Relaxed structures: HfTiSbP

The Ti and Hf atoms of HfTiSbP were arranged in different patterns on the sites that they share. All patterns used one cell of 16 atoms with 8 of these sites, and the atoms and the lattice relaxed.

HfTiSbP (P-3m1), P3m1 order with 10% unlike pairs, relaxed in PBE:
{"group": "P-3m1", "cell": {"a": 3.729, "c": 12.919}, "sites": [["Hf", "2d", "1/3", "2/3", 0.6077], ["P", "1a", 0, 0, 0], ["P", "1b", 0, 0, 0.5], ["Sb", "2d", "1/3", "2/3", 0.2373], ["Ti", "2d", "1/3", "2/3", 0.905]]}
